Relaxed structures: Fe2Co5

Biaxial strain was applied to Fe2Co5 in the (001) plane. Positive strain is tensile. The atoms and the rest of the lattice relaxed, so that the only stress is the imposed one.

Fe2Co5 (I4/mmm), spin-polarized, unstable to distortion according to a learned potential, relaxed in r2SCAN (doubtful):
{"group": "I4/mmm", "cell": {"a": 2.487, "c": 25.131}, "sites": [["Co", "2a", 0, 0, 0], ["Co", "4e", 0, 0, 0.147], ["Co", "4e", 0, 0, 0.285], ["Fe", "4e", 0, 0, 0.4267]]}

Fe2Co5 (I4/mmm), -0.5% biaxial strain in the (001) plane, spin-polarized, relaxed in LDA (doubtful):
{"group": "I4/mmm", "cell": {"a": 2.379, "c": 23.967}, "sites": [["Co", "2a", 0, 0, 0], ["Co", "4e", 0, 0, 0.1413], ["Co", "4e", 0, 0, 0.2861], ["Fe", "4e", 0, 0, 0.4286]]}

Fe2Co5 (I4/mmm), -0.5% biaxial strain in the (001) plane, spin-polarized, relaxed in r2SCAN (doubtful):
{"group": "I4/mmm", "cell": {"a": 2.469, "c": 25.408}, "sites": [["Co", "2a", 0, 0, 0], ["Co", "4e", 0, 0, 0.1471], ["Co", "4e", 0, 0, 0.2848], ["Fe", "4e", 0, 0, 0.4265]]}

Fe2Co5 (I4/mmm), -1% biaxial strain in the (001) plane, spin-polarized, relaxed in LDA (doubtful):
{"group": "I4/mmm", "cell": {"a": 2.367, "c": 24.072}, "sites": [["Co", "2a", 0, 0, 0], ["Co", "4e", 0, 0, 0.1413], ["Co", "4e", 0, 0, 0.2861], ["Fe", "4e", 0, 0, 0.4286]]}

Fe2Co5 (I4/mmm), -1% biaxial strain in the (001) plane, spin-polarized, relaxed in r2SCAN (doubtful):
{"group": "I4/mmm", "cell": {"a": 2.457, "c": 25.612}, "sites": [["Co", "2a", 0, 0, 0], ["Co", "4e", 0, 0, 0.1472], ["Co", "4e", 0, 0, 0.2847], ["Fe", "4e", 0, 0, 0.4264]]}

Fe2Co5 (I4/mmm), -1.5% biaxial strain in the (001) plane, spin-polarized, relaxed in LDA (doubtful):
{"group": "I4/mmm", "cell": {"a": 2.355, "c": 24.174}, "sites": [["Co", "2a", 0, 0, 0], ["Co", "4e", 0, 0, 0.1413], ["Co", "4e", 0, 0, 0.2861], ["Fe", "4e", 0, 0, 0.4287]]}

Fe2Co5 (I4/mmm), -1.5% biaxial strain in the (001) plane, spin-polarized, relaxed in r2SCAN (doubtful):
{"group": "I4/mmm", "cell": {"a": 2.444, "c": 25.806}, "sites": [["Co", "2a", 0, 0, 0], ["Co", "4e", 0, 0, 0.1472], ["Co", "4e", 0, 0, 0.2846], ["Fe", "4e", 0, 0, 0.4263]]}

Fe2Co5 (I4/mmm), -1.5% biaxial strain in the (001) plane, other dimensions held, spin-polarized, relaxed in LDA (doubtful):
{"group": "I4/mmm", "cell": {"a": 2.355, "c": 23.867}, "sites": [["Co", "2a", 0, 0, 0], ["Co", "4e", 0, 0, 0.1413], ["Co", "4e", 0, 0, 0.286], ["Fe", "4e", 0, 0, 0.4285]]}

Fe2Co5 (I4/mmm), -1.5% biaxial strain in the (001) plane, other dimensions held, spin-polarized, relaxed in r2SCAN (doubtful):
{"group": "I4/mmm", "cell": {"a": 2.444, "c": 25.257}, "sites": [["Co", "2a", 0, 0, 0], ["Co", "4e", 0, 0, 0.1469], ["Co", "4e", 0, 0, 0.2849], ["Fe", "4e", 0, 0, 0.4266]]}
